Relaxed structures: Sc3P2

In Sc3P2, one P atom in 16 (7-fold site) was replaced by As or Sb. All runs used one cell of 40 atoms, in which the atoms and the lattice relaxed.

As substituting for P (7-fold site) in Sc3P2 (Pnma), 1 in 16, relaxed in r2SCAN:
40
Lattice="0 -7.5527 0 6.9584 -3.7763 0.0006 0.0013 3.7763 14.457" pbc="T T T"
As 5.261 -6.609 0.618
P 5.251 -2.832 0.607
Sc 2.517 -6.609 1
Sc 2.531 -2.832 0.996
Sc 6.927 -8.54 1.512
Sc 6.927 -4.677 1.512
P 2.593 -4.72 2.984
P 2.593 -0.945 2.984
Sc 4.609 -2.832 3.229
Sc 4.599 -6.609 3.268
Sc 1.133 -6.609 4.016
Sc 1.131 -2.832 4.013
P 6.074 -8.5 4.262
P 6.074 -4.717 4.262
Sc 3.423 -4.719 5.743
Sc 3.423 -0.945 5.743
Sc 6.017 -6.609 6.245
Sc 6.018 -2.832 6.245
P 1.78 -6.609 6.625
P 1.78 -2.832 6.622
P 5.18 -4.721 7.837
P 5.18 -0.944 7.837
Sc 0.943 -4.72 8.216
Sc 0.943 -0.945 8.216
Sc 3.536 -6.609 8.717
Sc 3.537 -2.832 8.717
P 0.88 -2.832 10.199
P 0.889 0.944 10.196
Sc 5.829 -4.718 10.445
Sc 5.829 -0.947 10.445
Sc 2.344 -4.713 11.222
Sc 2.344 -0.951 11.222
P 4.362 -6.609 11.46
P 4.365 -2.832 11.474
Sc 0.079 0.944 12.93
Sc 0.063 -2.832 12.961
Sc 4.409 -4.753 13.437
Sc 4.409 -0.912 13.437
P 1.704 -4.722 13.848
P 1.704 -0.942 13.848

As substituting for P (7-fold site) in Sc3P2 (Pnma), 1 in 16, relaxed in PBEsol:
40
Lattice="0 -7.4992 0 6.8483 -3.7496 0.0013 0.0027 3.7496 14.2915" pbc="T T T"
As 5.208 -6.562 0.608
P 5.194 -2.812 0.598
Sc 2.483 -6.562 0.975
Sc 2.495 -2.812 0.971
Sc 6.817 -8.482 1.517
Sc 6.817 -4.642 1.517
P 2.522 -4.686 2.933
P 2.522 -0.938 2.933
Sc 4.509 -6.562 3.22
Sc 4.518 -2.812 3.179
Sc 1.099 -6.562 3.986
Sc 1.095 -2.812 3.981
P 5.947 -8.441 4.233
P 5.947 -4.683 4.233
Sc 3.369 -4.685 5.657
Sc 3.369 -0.939 5.657
Sc 5.93 -6.562 6.19
Sc 5.931 -2.812 6.191
P 1.782 -2.812 6.549
P 1.784 -6.562 6.552
P 5.069 -4.687 7.745
P 5.069 -0.937 7.745
Sc 0.923 -4.687 8.106
Sc 0.923 -0.938 8.106
Sc 3.483 -6.562 8.637
Sc 3.483 -2.812 8.638
P 0.9 -2.812 10.062
P 0.91 0.937 10.06
Sc 5.756 -4.683 10.312
Sc 5.756 -0.941 10.312
Sc 2.326 -4.679 11.107
Sc 2.326 -0.945 11.107
P 4.327 -6.562 11.344
P 4.33 -2.812 11.364
Sc 0.062 -2.812 12.792
Sc 0.083 0.937 12.76
Sc 4.332 -4.722 13.298
Sc 4.332 -0.903 13.298
P 1.647 -4.687 13.692
P 1.647 -0.937 13.692

Sb substituting for P (7-fold site) in Sc3P2 (Pnma), 1 in 16, relaxed in r2SCAN:
40
Lattice="0 -7.58 0 6.9885 -3.79 -0.0004 -0.001 3.79 14.5318" pbc="T T T"
P 5.255 -2.843 0.604
Sb 5.332 -6.633 0.651
Sc 2.501 -6.633 1.024
Sc 2.523 -2.843 1.007
Sc 0.029 -4.89 1.567
Sc 0.029 -0.795 1.567
P 2.596 -4.733 3.018
P 2.596 -0.952 3.018
Sc 4.619 -2.843 3.256
Sc 4.584 -6.633 3.385
Sc 1.125 -2.843 4.049
Sc 1.134 -6.633 4.064
P 6.093 -8.54 4.309
P 6.093 -4.725 4.309
Sc 3.434 -4.731 5.789
Sc 3.434 -0.954 5.789
Sc 6.039 -6.633 6.292
Sc 6.039 -2.843 6.294
P 1.785 -6.633 6.666
P 1.78 -2.843 6.655
P 5.201 -4.738 7.88
P 5.201 -0.947 7.88
Sc 0.948 -4.737 8.25
Sc 0.948 -0.948 8.25
Sc 3.546 -6.633 8.749
Sc 3.549 -2.843 8.748
P 0.869 -2.843 10.238
P 0.899 0.948 10.226
Sc 5.854 -4.728 10.48
Sc 5.854 -0.957 10.48
Sc 2.346 -4.714 11.251
Sc 2.346 -0.971 11.251
P 4.371 -6.633 11.468
P 4.379 -2.843 11.509
Sc 0.131 0.948 12.923
Sc 0.072 -2.843 13.026
Sc 4.401 -4.83 13.444
Sc 4.401 -0.855 13.444
P 1.721 -4.739 13.908
P 1.721 -0.946 13.908

Sb substituting for P (7-fold site) in Sc3P2 (Pnma), 1 in 16, relaxed in PBEsol:
40
Lattice="0 -7.5252 0 6.8769 -3.7626 0.0026 0.0053 3.7626 14.3647" pbc="T T T"
Sb 5.274 -6.585 0.64
P 5.185 -2.822 0.6
Sc 2.466 -6.585 1.002
Sc 2.479 -2.822 0.985
Sc 0.026 -4.86 1.569
Sc 0.026 -0.784 1.569
P 2.531 -4.699 2.972
P 2.531 -0.945 2.972
Sc 4.529 -2.822 3.207
Sc 4.498 -6.585 3.338
Sc 1.105 -6.585 4.035
Sc 1.088 -2.822 4.016
P 5.968 -8.48 4.282
P 5.968 -4.689 4.282
Sc 3.383 -4.695 5.703
Sc 3.383 -0.949 5.703
Sc 5.954 -6.585 6.237
Sc 5.957 -2.822 6.243
P 1.796 -6.585 6.593
P 1.787 -2.822 6.581
P 5.091 -4.704 7.788
P 5.091 -0.94 7.788
Sc 0.93 -4.703 8.138
Sc 0.93 -0.941 8.138
Sc 3.498 -6.585 8.668
Sc 3.496 -2.822 8.668
P 0.891 -2.822 10.098
P 0.926 0.941 10.087
Sc 5.783 -4.69 10.348
Sc 5.783 -0.953 10.348
Sc 2.331 -4.679 11.136
Sc 2.331 -0.964 11.136
P 4.341 -6.585 11.348
P 4.349 -2.822 11.407
Sc 0.142 0.941 12.751
Sc 0.068 -2.822 12.854
Sc 4.323 -4.802 13.303
Sc 4.323 -0.842 13.303
P 1.666 -4.7 13.753
P 1.666 -0.944 13.753
